Trigonal Ga4B2N3P3 from first principles

Ga4B2N3P3 was derived from Al4B2N3As3 (P3m1; itself made from AlN by substitution) by replacing As by P, then replacing Al by Ga.

Method
We optimised the atoms and lattice with plane-wave rev-vdW-DF2 in VASP, keeping the symmetry.

Computing times, on virtual CPUs of a shared server
Method | k-points | One run
rev-vdW-DF2 (VASP) | 13×13×2 | 3.6 min on 12 CPUs
SCAN (VASP) | 13×13×2 | 31 min on 4 CPUs
One run is the wall time to compute the 12-atom cell from scratch, at fixed geometry with those k-points, plus any analysis of its bands, orbitals and charges, which differs between methods.

A machine-learned potential finds that this structure, once disturbed, distorts and gains at least 184 meV per atom. The density of states is a broadened average over interpolated bands, and can be 20% or more from the value at the Fermi level itself. The formation energy's elemental references include orthorhombic P.

Properties
Property | rev-vdW-DF2
Formation energy (eV/atom) | −0.157
Volume per atom (Å³) | 13.48
Density of states within 0.4 eV of E_F (states/eV per atom) | 0.15

It has no band gap in rev-vdW-DF2, and the states at the Fermi level are mainly P p and Ga p.

Structure
The crystal is trigonal (P3m1). Its primitive cell in extended XYZ format, in Å:
12
Lattice="3.104 0 0 -1.552 2.6881 0 0 0 19.3926" pbc="T T T"
B 0 1.792 7.789
B 1.552 0.896 9.938
N 1.552 0.896 11.434
N 0 1.792 9.376
N 0 1.792 14.084
Ga 1.552 0.896 4.726
Ga 0 1.792 12.165
Ga 1.552 0.896 14.837
Ga 0 1.792 19.263
P 1.552 0.896 7.054
P 0 1.792 3.23
P 1.552 0.896 17.197